Relaxed structures: MoN

In MoN, every Mo atom was replaced by Ti, Cr or W. Each began in the structure of MoN, and the atoms and the lattice relaxed within its symmetry.

MoN (P63/mmc), relaxed in LDA (GPAW):
{"group": "P6_3/mmc", "cell": {"a": 2.811, "c": 11.195}, "sites": [["Mo", "2a", 0, 0, 0], ["Mo", "2b", 0, 0, 0.25], ["N", "4f", "1/3", "2/3", 0.1289]]}

TiN (P63/mmc), relaxed in LDA (GPAW):
{"group": "P6_3/mmc", "cell": {"a": 2.883, "c": 10.436}, "sites": [["N", "4f", "1/3", "2/3", 0.1216], ["Ti", "2a", 0, 0, 0], ["Ti", "2b", 0, 0, 0.25]]}

CrN (P63/mmc), relaxed in LDA (GPAW):
{"group": "P6_3/mmc", "cell": {"a": 2.636, "c": 10.164}, "sites": [["Cr", "2a", 0, 0, 0], ["Cr", "2b", 0, 0, 0.25], ["N", "4f", "1/3", "2/3", 0.1264]]}

WN (P63/mmc), relaxed in LDA (GPAW):
{"group": "P6_3/mmc", "cell": {"a": 2.813, "c": 11.378}, "sites": [["N", "4f", "1/3", "2/3", 0.1296], ["W", "2a", 0, 0, 0], ["W", "2b", 0, 0, 0.25]]}

CrN (P63/mmc), held on the lattice of MoN, relaxed in LDA (GPAW) (doubtful):
{"group": "P6_3/mmc", "cell": {"a": 2.811, "c": 11.196}, "sites": [["Cr", "2a", 0, 0, 0], ["Cr", "2b", 0, 0, 0.25], ["N", "4f", "1/3", "2/3", 0.1277]]}
